Computed properties of CsRbP2O5 (P1)

This crystal was derived from Cs2Bi2O5 (P1) by replacing 50% of the Cs by Rb in an ordered pattern, then replacing Bi by P.

Structure relaxed by PBEsol in the program VASP. Also run on that structure: the hybrid HSE06 (VASP), r2SCAN (GPAW) and MS-PBEl (VASP).

Computing times, on virtual CPUs of a shared Intel Xeon server
Method | k-points | One run
PBEsol (VASP) | 5×4×4 | not given
r2SCAN (GPAW) | 5×4×4 | 11 min on 4 CPUs
MS-PBEl (VASP) | 5×4×4 | not given
DD-r2SCANH (VASP) | 3×3×2 | not given
HSE06 (VASP) | 3×3×2 | not given
HSE06+BSE (VASP) | 5×5×4 | not given
One run is the wall time to compute the 9-atom cell from scratch, at fixed geometry with those k-points, plus any analysis of its bands, orbitals and charges, which differs between methods. One run of DD-r2SCANH (VASP) leaves out the run for its permittivity. The time of a method with +BSE in its name includes its semilocal bands and screening, but not the run whose gap it borrows.

An atom moved by 1.2 Å as the cell relaxed, so its bonds may not be those that it was built with. The cell's proportions changed by 125% as it relaxed. The formation energy's elemental references include orthorhombic P. MS-PBEl is a meta-GGA “made simple”, meant for molecules on metals. MS-PBEl typically makes a semiconductor's gap 0.7 eV too narrow.

The crystal is triclinic (P1). Its primitive cell in extended XYZ format, in Å:
9
Lattice="6.9044 0.4589 -1.8005 3.6771 5.4128 -1.7167 1.1934 0.663 4.8075" pbc="T T T"
O 9.476 3.591 1.467
O 5.207 4.982 0.16
O 7.014 4.249 1.905
O 8.807 6.08 1.289
O 7.724 4.329 -0.283
Rb 7.909 1.305 2.64
Cs 3.316 1.845 0.593
P 6.2 3.849 0.388
P 8.432 4.633 1.175

Cs has 7 O at 2.95 to 3.35 Å; Rb has 6 O at 2.88 to 3.19 Å.

Property | Method and value
Band gap (eV) | PBEsol gives 4.28, HSE06 gives 5.72, r2SCAN gives 4.69, MS-PBEl gives 4.78
Formation energy (eV/atom) | PBEsol gives −2.125
Volume per atom (Å³) | PBEsol gives 20.64

In PBEsol the gap is indirect; the conduction edge is mainly P p and O p. The hybrid DD-r2SCANH in the program VASP disagrees on the band gap, giving 7.92 eV. The machine-learned potential MACE-MPA-0 has no result, as it relaxes the parent to another structure. Excitons were added by the Bethe-Salpeter equation (HSE06+BSE, in VASP), on PBEsol bands moved rigidly to the gap of HSE06. In tests, such excitons' binding energies lay up to 35% above those of published calculations. The ions are held still. In a polar crystal their screening weakens the real binding, at times severalfold if it is well under 1 eV. The equation's k-mesh and limited bands can put its refractive index 5% off, or 10% near the absorption edge. HSE06's gap is often 1 to 3 eV too narrow in a wide-gap crystal, and about 1 eV in a thin film, which puts the excitons too low by as much, and an index up to 15% too high. In HSE06+BSE, the lowest direct exciton's binding energy is 2.34 eV, the lowest bright exciton's energy is 3.50 eV and the mean refractive index at 589 nm is 1.70. The binding energy counts from the smallest direct gap, and that exciton is bright.